Relaxed structures: SiC

The crystal structure of SiC was changed from P3m1 to wurtzite or P63mc. The composition was held, and the atoms and the lattice relaxed within each structure's symmetry.

SiC (P3m1), relaxed in PBEsol+D3(BJ) (VASP):
{"group": "P3m1", "cell": {"a": 3.063, "c": 90.167}, "sites": [["C", "1a", 0, 0, 0.0209], ["C", "1a", 0, 0, 0.1042], ["C", "1a", 0, 0, 0.1876], ["C", "1a", 0, 0, 0.2709], ["C", "1a", 0, 0, 0.3543], ["C", "1a", 0, 0, 0.4376], ["C", "1a", 0, 0, 0.5208], ["C", "1a", 0, 0, 0.5764], ["C", "1a", 0, 0, 0.6874], ["C", "1a", 0, 0, 0.743], ["C", "1a", 0, 0, 0.8541], ["C", "1a", 0, 0, 0.9097], ["C", "1b", "1/3", "2/3", 0.0486], ["C", "1b", "1/3", "2/3", 0.1597], ["C", "1b", "1/3", "2/3", 0.2153], ["C", "1b", "1/3", "2/3", 0.3264], ["C", "1b", "1/3", "2/3", 0.382], ["C", "1b", "1/3", "2/3", 0.4931], ["C", "1b", "1/3", "2/3", 0.6041], ["C", "1b", "1/3", "2/3", 0.6597], ["C", "1b", "1/3", "2/3", 0.7708], ["C", "1b", "1/3", "2/3", 0.8264], ["C", "1b", "1/3", "2/3", 0.9374], ["C", "1b", "1/3", "2/3", 0.993], ["C", "1c", "2/3", "1/3", 0.0764], ["C", "1c", "2/3", "1/3", 0.132], ["C", "1c", "2/3", "1/3", 0.2431], ["C", "1c", "2/3", "1/3", 0.2986], ["C", "1c", "2/3", "1/3", 0.4097], ["C", "1c", "2/3", "1/3", 0.4653], ["C", "1c", "2/3", "1/3", 0.5487], ["C", "1c", "2/3", "1/3", 0.632], ["C", "1c", "2/3", "1/3", 0.7153], ["C", "1c", "2/3", "1/3", 0.7986], ["C", "1c", "2/3", "1/3", 0.882], ["C", "1c", "2/3", "1/3", 0.9653], ["Si", "1a", 0, 0, 0], ["Si", "1a", 0, 0, 0.0833], ["Si", "1a", 0, 0, 0.1667], ["Si", "1a", 0, 0, 0.25], ["Si", "1a", 0, 0, 0.3334], ["Si", "1a", 0, 0, 0.4167], ["Si", "1a", 0, 0, 0.5], ["Si", "1a", 0, 0, 0.5555], ["Si", "1a", 0, 0, 0.6666], ["Si", "1a", 0, 0, 0.7222], ["Si", "1a", 0, 0, 0.8333], ["Si", "1a", 0, 0, 0.8889], ["Si", "1b", "1/3", "2/3", 0.0278], ["Si", "1b", "1/3", "2/3", 0.1389], ["Si", "1b", "1/3", "2/3", 0.1945], ["Si", "1b", "1/3", "2/3", 0.3056], ["Si", "1b", "1/3", "2/3", 0.3611], ["Si", "1b", "1/3", "2/3", 0.4722], ["Si", "1b", "1/3", "2/3", 0.5833], ["Si", "1b", "1/3", "2/3", 0.6389], ["Si", "1b", "1/3", "2/3", 0.7499], ["Si", "1b", "1/3", "2/3", 0.8055], ["Si", "1b", "1/3", "2/3", 0.9166], ["Si", "1b", "1/3", "2/3", 0.9722], ["Si", "1c", "2/3", "1/3", 0.0555], ["Si", "1c", "2/3", "1/3", 0.1111], ["Si", "1c", "2/3", "1/3", 0.2222], ["Si", "1c", "2/3", "1/3", 0.2778], ["Si", "1c", "2/3", "1/3", 0.3889], ["Si", "1c", "2/3", "1/3", 0.4445], ["Si", "1c", "2/3", "1/3", 0.5278], ["Si", "1c", "2/3", "1/3", 0.6111], ["Si", "1c", "2/3", "1/3", 0.6944], ["Si", "1c", "2/3", "1/3", 0.7777], ["Si", "1c", "2/3", "1/3", 0.8611], ["Si", "1c", "2/3", "1/3", 0.9444]]}

SiC (P3m1), relaxed in OFR2 (VASP):
{"group": "P3m1", "cell": {"a": 3.087, "c": 90.917}, "sites": [["C", "1a", 0, 0, 0.0209], ["C", "1a", 0, 0, 0.1042], ["C", "1a", 0, 0, 0.1876], ["C", "1a", 0, 0, 0.2709], ["C", "1a", 0, 0, 0.3542], ["C", "1a", 0, 0, 0.4376], ["C", "1a", 0, 0, 0.5208], ["C", "1a", 0, 0, 0.5764], ["C", "1a", 0, 0, 0.6875], ["C", "1a", 0, 0, 0.743], ["C", "1a", 0, 0, 0.8541], ["C", "1a", 0, 0, 0.9097], ["C", "1b", "1/3", "2/3", 0.0486], ["C", "1b", "1/3", "2/3", 0.1597], ["C", "1b", "1/3", "2/3", 0.2153], ["C", "1b", "1/3", "2/3", 0.3264], ["C", "1b", "1/3", "2/3", 0.382], ["C", "1b", "1/3", "2/3", 0.493], ["C", "1b", "1/3", "2/3", 0.6041], ["C", "1b", "1/3", "2/3", 0.6597], ["C", "1b", "1/3", "2/3", 0.7708], ["C", "1b", "1/3", "2/3", 0.8264], ["C", "1b", "1/3", "2/3", 0.9375], ["C", "1b", "1/3", "2/3", 0.993], ["C", "1c", "2/3", "1/3", 0.0764], ["C", "1c", "2/3", "1/3", 0.132], ["C", "1c", "2/3", "1/3", 0.243], ["C", "1c", "2/3", "1/3", 0.2986], ["C", "1c", "2/3", "1/3", 0.4097], ["C", "1c", "2/3", "1/3", 0.4653], ["C", "1c", "2/3", "1/3", 0.5487], ["C", "1c", "2/3", "1/3", 0.632], ["C", "1c", "2/3", "1/3", 0.7153], ["C", "1c", "2/3", "1/3", 0.7987], ["C", "1c", "2/3", "1/3", 0.882], ["C", "1c", "2/3", "1/3", 0.9653], ["Si", "1a", 0, 0, 0], ["Si", "1a", 0, 0, 0.0833], ["Si", "1a", 0, 0, 0.1667], ["Si", "1a", 0, 0, 0.25], ["Si", "1a", 0, 0, 0.3333], ["Si", "1a", 0, 0, 0.4167], ["Si", "1a", 0, 0, 0.5], ["Si", "1a", 0, 0, 0.5556], ["Si", "1a", 0, 0, 0.6666], ["Si", "1a", 0, 0, 0.7222], ["Si", "1a", 0, 0, 0.8333], ["Si", "1a", 0, 0, 0.8889], ["Si", "1b", "1/3", "2/3", 0.0278], ["Si", "1b", "1/3", "2/3", 0.1389], ["Si", "1b", "1/3", "2/3", 0.1945], ["Si", "1b", "1/3", "2/3", 0.3055], ["Si", "1b", "1/3", "2/3", 0.3611], ["Si", "1b", "1/3", "2/3", 0.4722], ["Si", "1b", "1/3", "2/3", 0.5833], ["Si", "1b", "1/3", "2/3", 0.6389], ["Si", "1b", "1/3", "2/3", 0.75], ["Si", "1b", "1/3", "2/3", 0.8056], ["Si", "1b", "1/3", "2/3", 0.9166], ["Si", "1b", "1/3", "2/3", 0.9722], ["Si", "1c", "2/3", "1/3", 0.0555], ["Si", "1c", "2/3", "1/3", 0.1111], ["Si", "1c", "2/3", "1/3", 0.2222], ["Si", "1c", "2/3", "1/3", 0.2778], ["Si", "1c", "2/3", "1/3", 0.3889], ["Si", "1c", "2/3", "1/3", 0.4445], ["Si", "1c", "2/3", "1/3", 0.5278], ["Si", "1c", "2/3", "1/3", 0.6111], ["Si", "1c", "2/3", "1/3", 0.6944], ["Si", "1c", "2/3", "1/3", 0.7778], ["Si", "1c", "2/3", "1/3", 0.8611], ["Si", "1c", "2/3", "1/3", 0.9444]]}
